Relaxed structures: Mg2ScPd3

One point defect at a time was put into Mg2ScPd3: Mg vacancy; Pd vacancy (next to 8 Mg and 6 Pd). The perfect cell has 48 atoms. Its lattice was held, and the atoms relaxed.

Mg2ScPd3 (P4/mmm), relaxed in r2SCAN:
{"group": "P4/mmm", "cell": {"a": 3.251, "c": 9.373}, "sites": [["Mg", "2g", 0, 0, 0.3393], ["Pd", "1d", 0.5, 0.5, 0.5], ["Pd", "2h", 0.5, 0.5, 0.1697], ["Sc", "1a", 0, 0, 0]]}

Mg2ScPd3 (P4/mmm), relaxed in r2SCAN+D3(BJ):
{"group": "P4/mmm", "cell": {"a": 3.247, "c": 9.182}, "sites": [["Mg", "2g", 0, 0, 0.3394], ["Pd", "1d", 0.5, 0.5, 0.5], ["Pd", "2h", 0.5, 0.5, 0.1705], ["Sc", "1a", 0, 0, 0]]}

A neutral Mg vacancy in Mg2ScPd3 (P4/mmm), 48-atom cell, relaxed in r2SCAN:
{"group": "I4mm", "cell": {"a": 9.196, "c": 18.747}, "sites": [["Mg", "2a", 0, 0, 0.3245], ["Mg", "2a", 0, 0, 0.6697], ["Mg", "2a", 0, 0, 0.8322], ["Mg", "4b", 0, 0.5, 0.1702], ["Mg", "4b", 0, 0.5, 0.3299], ["Mg", "8c", 0.2483, 0.2483, 0.1696], ["Mg", "8c", 0.2497, 0.2497, 0.3301], ["Pd", "8d", 0, 0.2483, 0.7497], ["Pd", "8d", 0, 0.2485, 0.5851], ["Pd", "8d", 0, 0.2486, 0.9162], ["Pd", "8d", 0, 0.2492, 0.4146], ["Pd", "8d", 0, 0.2504, 0.2483], ["Pd", "8d", 0, 0.2524, 0.0857], ["Sc", "2a", 0, 0, 0.0068], ["Sc", "2a", 0, 0, 0.4983], ["Sc", "4b", 0, 0.5, 0.0008], ["Sc", "8c", 0.2499, 0.2499, 0]]}

A neutral Mg vacancy in Mg2ScPd3 (P4/mmm), 48-atom cell, relaxed in PBEsol:
{"group": "I4mm", "cell": {"a": 9.154, "c": 18.598}, "sites": [["Mg", "2a", 0, 0, 0.325], ["Mg", "2a", 0, 0, 0.6693], ["Mg", "2a", 0, 0, 0.8324], ["Mg", "4b", 0, 0.5, 0.1699], ["Mg", "4b", 0, 0.5, 0.3301], ["Mg", "8c", 0.2481, 0.2481, 0.1693], ["Mg", "8c", 0.2496, 0.2496, 0.3303], ["Pd", "8d", 0, 0.2484, 0.7497], ["Pd", "8d", 0, 0.2487, 0.5845], ["Pd", "8d", 0, 0.2487, 0.9167], ["Pd", "8d", 0, 0.2493, 0.4153], ["Pd", "8d", 0, 0.2496, 0.2482], ["Pd", "8d", 0, 0.2516, 0.0852], ["Sc", "2a", 0, 0, 0.0067], ["Sc", "2a", 0, 0, 0.4985], ["Sc", "4b", 0, 0.5, 0.0009], ["Sc", "8c", 0.2498, 0.2498, 0.0001]]}

A neutral Mg vacancy in Mg2ScPd3 (P4/mmm), 48-atom cell, relaxed in r2SCAN+D3(BJ):
{"group": "I4mm", "cell": {"a": 9.182, "c": 18.365}, "sites": [["Mg", "2a", 0, 0, 0.3235], ["Mg", "2a", 0, 0, 0.6698], ["Mg", "2a", 0, 0, 0.8324], ["Mg", "4b", 0, 0.5, 0.1702], ["Mg", "4b", 0, 0.5, 0.3299], ["Mg", "8c", 0.2488, 0.2488, 0.1696], ["Mg", "8c", 0.2494, 0.2494, 0.33], ["Pd", "8d", 0, 0.2485, 0.7499], ["Pd", "8d", 0, 0.2485, 0.5853], ["Pd", "8d", 0, 0.2486, 0.9158], ["Pd", "8d", 0, 0.2492, 0.4143], ["Pd", "8d", 0, 0.2498, 0.248], ["Pd", "8d", 0, 0.2514, 0.0864], ["Sc", "2a", 0, 0, 0.0076], ["Sc", "2a", 0, 0, 0.4981], ["Sc", "4b", 0, 0.5, 0.0009], ["Sc", "8c", 0.2497, 0.2497, 0.0001]]}

A neutral Pd vacancy (next to 8 Mg and 6 Pd) in Mg2ScPd3 (P4/mmm), 48-atom cell, relaxed in r2SCAN:
{"group": "I4/mmm", "cell": {"a": 9.196, "c": 18.747}, "sites": [["Mg", "16n", 0, 0.2469, 0.0798], ["Mg", "16n", 0, 0.2508, 0.4193], ["Pd", "2b", 0, 0, 0.5], ["Pd", "4c", 0, 0.5, 0], ["Pd", "4e", 0, 0, 0.1689], ["Pd", "4e", 0, 0, 0.3359], ["Pd", "8g", 0, 0.5, 0.165], ["Pd", "8h", 0.247, 0.247, 0.5], ["Pd", "16m", 0.2491, 0.2491, 0.1646], ["Sc", "16n", 0, 0.2503, 0.25]]}

A neutral Pd vacancy (next to 8 Mg and 6 Pd) in Mg2ScPd3 (P4/mmm), 48-atom cell, relaxed in PBEsol:
{"group": "I4/mmm", "cell": {"a": 9.154, "c": 18.598}, "sites": [["Mg", "16n", 0, 0.2461, 0.0799], ["Mg", "16n", 0, 0.2508, 0.419], ["Pd", "2b", 0, 0, 0.5], ["Pd", "4c", 0, 0.5, 0], ["Pd", "4e", 0, 0, 0.1698], ["Pd", "4e", 0, 0, 0.3353], ["Pd", "8g", 0, 0.5, 0.1654], ["Pd", "8h", 0.2465, 0.2465, 0.5], ["Pd", "16m", 0.249, 0.249, 0.1652], ["Sc", "16n", 0, 0.2504, 0.25]]}

A neutral Pd vacancy (next to 8 Mg and 6 Pd) in Mg2ScPd3 (P4/mmm), 48-atom cell, relaxed in r2SCAN+D3(BJ):
{"group": "I4/mmm", "cell": {"a": 9.182, "c": 18.365}, "sites": [["Mg", "16n", 0, 0.2457, 0.0795], ["Mg", "16n", 0, 0.2508, 0.4193], ["Pd", "2b", 0, 0, 0.5], ["Pd", "4c", 0, 0.5, 0], ["Pd", "4e", 0, 0, 0.168], ["Pd", "4e", 0, 0, 0.3365], ["Pd", "8g", 0, 0.5, 0.1646], ["Pd", "8h", 0.2471, 0.2471, 0.5], ["Pd", "16m", 0.2492, 0.2492, 0.1644], ["Sc", "16n", 0, 0.2501, 0.2498]]}
